Crystal record: InB3P2Sb2 (P-4m2)

InB3P2Sb2 was derived from InGa3P2Sb2 (P-4m2; itself made from GaSb by substitution) by replacing Ga by B.

How was it computed?
Our DFT code relaxed the cell in r2SCAN, with our DFT code's soft PAW datasets, plane waves to 500 eV, Gaussian smearing of 0.1 eV. A copy was also relaxed with the hybrid HSE06 (our DFT code) and PBEsol (our DFT code).

Computing times, on virtual CPUs of a shared AMD EPYC server
Method | k-points | One run
r2SCAN (our DFT code) | 11×11×4 | 60 s on 1 CPU
r2SCAN (VASP) | 11×11×4 | not given
PBEsol (our DFT code) | 11×11×4 | 44 s on 1 CPU
LAK (VASP) | 11×11×4 | not given
mBEEF (VASP) | 11×11×4 | not given
HSE06 (our DFT code) | 10×10×4 | 65 s on 6 CPUs
One run is the wall time to compute the 8-atom cell from scratch, at fixed geometry with those k-points, plus any analysis of its bands, orbitals and charges, which differs between methods.

Spin-orbit coupling is left out of the properties listed below, though the crystal holds Sb. The formation energy's elemental references include orthorhombic P.

Where are the atoms?
The crystal is tetragonal (P-4m2). Its primitive cell in JSON:
{"lattice_angstrom": [[-3.6583, 0.0, 0.0], [0.0, -3.6583, 0.0], [0.0, 0.0, 10.7919]], "species": ["P", "P", "B", "B", "B", "In", "Sb", "Sb"], "fractional": [[0.0, 0.5, 0.3424], [0.5, 0.0, 0.6576], [0.0, 0.0, 0.7532], [0.5, 0.5, 0.0], [0.0, 0.0, 0.2468], [0.5, 0.5, 0.5], [0.0, 0.5, 0.8776], [0.5, 0.0, 0.1224]]}

What does the calculation predict?
Property | r2SCAN | HSE06 | PBEsol
Band gap (eV) | 0.04 | 0.53 | 0.00
Formation energy (eV/atom) | 0.160 | 0.169 | 0.219
Volume per atom (Å³) | 18.05 | 17.86 | 17.73
Bulk modulus (GPa) | n/a | 105 | 101

The r2SCAN gap is so narrow that the bands may be crossed or inverted.

What is known of its stability?
At 0 K, r2SCAN finds no imaginary vibration at the zone centre. In r2SCAN it is unstable against its elements.